Relaxed structures: Ti2Al

In Ti2Al, every Ti atom was replaced by Li or Hf. Each began in the structure of Ti2Al, and the atoms and the lattice relaxed within its symmetry.

Ti2Al (Cmcm), relaxed in PBEsol (our DFT code):
{"group": "Cmcm", "cell": {"a": 2.945, "b": 14.262, "c": 4.612}, "sites": [["Al", "4c", 0, 0.3926, 0.75], ["Ti", "4c", 0, 0.0652, 0.75], ["Ti", "4c", 0, 0.2708, 0.25]]}

Ti2Al (Cmcm), relaxed in r2SCAN (GPAW):
{"group": "Cmcm", "cell": {"a": 2.977, "b": 14.326, "c": 4.64}, "sites": [["Al", "4c", 0, 0.3927, 0.75], ["Ti", "4c", 0, 0.0658, 0.75], ["Ti", "4c", 0, 0.2699, 0.25]]}

Ti2Al (Cmcm), relaxed in MS-PBEl (VASP):
{"group": "Cmcm", "cell": {"a": 2.983, "b": 14.414, "c": 4.67}, "sites": [["Al", "4c", 0, 0.3927, 0.75], ["Ti", "4c", 0, 0.0651, 0.75], ["Ti", "4c", 0, 0.27, 0.25]]}

Ti2Al (Cmcm), relaxed in HSE06 (our DFT code):
{"group": "Cmcm", "cell": {"a": 2.969, "b": 14.271, "c": 4.64}, "sites": [["Al", "4c", 0, 0.3924, 0.75], ["Ti", "4c", 0, 0.0663, 0.75], ["Ti", "4c", 0, 0.27, 0.25]]}

Ti2Al (Cmcm), relaxed in WC (SIESTA):
{"group": "Cmcm", "cell": {"a": 2.959, "b": 14.279, "c": 4.615}, "sites": [["Al", "4c", 0, 0.3931, 0.75], ["Ti", "4c", 0, 0.0658, 0.75], ["Ti", "4c", 0, 0.2703, 0.25]]}

Li2Al (Cmcm), unstable to distortion according to a learned potential, relaxed in PBEsol (our DFT code):
{"group": "Cmcm", "cell": {"a": 2.704, "b": 15.513, "c": 4.685}, "sites": [["Al", "4c", 0, 0.3818, 0.75], ["Li", "4c", 0, 0.0476, 0.75], ["Li", "4c", 0, 0.2822, 0.25]]}

Li2Al (Cmcm), unstable to distortion according to a learned potential, relaxed in r2SCAN (GPAW):
{"group": "Cmcm", "cell": {"a": 2.697, "b": 15.794, "c": 4.741}, "sites": [["Al", "4c", 0, 0.3808, 0.75], ["Li", "4c", 0, 0.0465, 0.75], ["Li", "4c", 0, 0.283, 0.25]]}

Li2Al (Cmcm), unstable to distortion according to a learned potential, relaxed in HSE06 (our DFT code):
{"group": "Cmcm", "cell": {"a": 2.653, "b": 15.788, "c": 4.733}, "sites": [["Al", "4c", 0, 0.3817, 0.75], ["Li", "4c", 0, 0.0459, 0.75], ["Li", "4c", 0, 0.2847, 0.25]]}

Li2Al (Cmcm), unstable to distortion according to a learned potential, relaxed in WC (SIESTA):
{"group": "Cmcm", "cell": {"a": 2.728, "b": 15.634, "c": 4.719}, "sites": [["Al", "4c", 0, 0.3818, 0.75], ["Li", "4c", 0, 0.0479, 0.75], ["Li", "4c", 0, 0.2825, 0.25]]}

Hf2Al (Cmcm), relaxed in MS-PBEl (VASP):
{"group": "Cmcm", "cell": {"a": 3.153, "b": 15.251, "c": 4.938}, "sites": [["Al", "4c", 0, 0.3939, 0.75], ["Hf", "4c", 0, 0.0637, 0.75], ["Hf", "4c", 0, 0.2685, 0.25]]}

Hf2Al (Cmcm), relaxed in HSE06 (our DFT code):
{"group": "Cmcm", "cell": {"a": 3.216, "b": 15.244, "c": 4.936}, "sites": [["Al", "4c", 0, 0.393, 0.75], ["Hf", "4c", 0, 0.0651, 0.75], ["Hf", "4c", 0, 0.268, 0.25]]}

Hf2Al (Cmcm), relaxed in WC (SIESTA):
{"group": "Cmcm", "cell": {"a": 3.144, "b": 15.172, "c": 4.912}, "sites": [["Al", "4c", 0, 0.3945, 0.75], ["Hf", "4c", 0, 0.064, 0.75], ["Hf", "4c", 0, 0.2677, 0.25]]}

Li2Al (Cmcm), held on the lattice of Ti2Al, relaxed in PBEsol (our DFT code) (doubtful: a control may not isolate what it is meant to, or may not be quite as described):
{"group": "Cmcm", "cell": {"a": 2.945, "b": 14.261, "c": 4.612}, "sites": [["Al", "4c", 0, 0.4067, 0.75], ["Li", "4c", 0, 0.0708, 0.75], ["Li", "4c", 0, 0.2598, 0.25]]}

Li2Al (Cmcm), held on the lattice of Ti2Al, relaxed in r2SCAN (GPAW) (doubtful: a control may not isolate what it is meant to, or may not be quite as described):
{"group": "Cmcm", "cell": {"a": 2.977, "b": 14.326, "c": 4.639}, "sites": [["Al", "4c", 0, 0.4342, 0.75], ["Li", "4c", 0, 0.0956, 0.75], ["Li", "4c", 0, 0.2282, 0.25]]}

Li2Al (Cmcm), held on the lattice of Ti2Al, relaxed in MS-PBEl (VASP) (doubtful: a control may not isolate what it is meant to, or may not be quite as described):
{"group": "Cmcm", "cell": {"a": 2.983, "b": 14.412, "c": 4.668}, "sites": [["Al", "4c", 0, 0.4218, 0.75], ["Li", "4c", 0, 0.0836, 0.75], ["Li", "4c", 0, 0.2432, 0.25]]}

Li2Al (Cmcm), held on the lattice of Ti2Al, relaxed in HSE06 (our DFT code) (doubtful: a control may not isolate what it is meant to, or may not be quite as described):
{"group": "Cmcm", "cell": {"a": 2.969, "b": 14.272, "c": 4.639}, "sites": [["Al", "4c", 0, 0.4049, 0.75], ["Li", "4c", 0, 0.0704, 0.75], ["Li", "4c", 0, 0.2602, 0.25]]}

Li2Al (Cmcm), held on the lattice of Ti2Al, relaxed in WC (SIESTA) (doubtful: a control may not isolate what it is meant to, or may not be quite as described):
{"group": "Cmcm", "cell": {"a": 2.959, "b": 14.279, "c": 4.616}, "sites": [["Al", "4c", 0, 0.4031, 0.75], ["Li", "4c", 0, 0.0683, 0.75], ["Li", "4c", 0, 0.2639, 0.25]]}
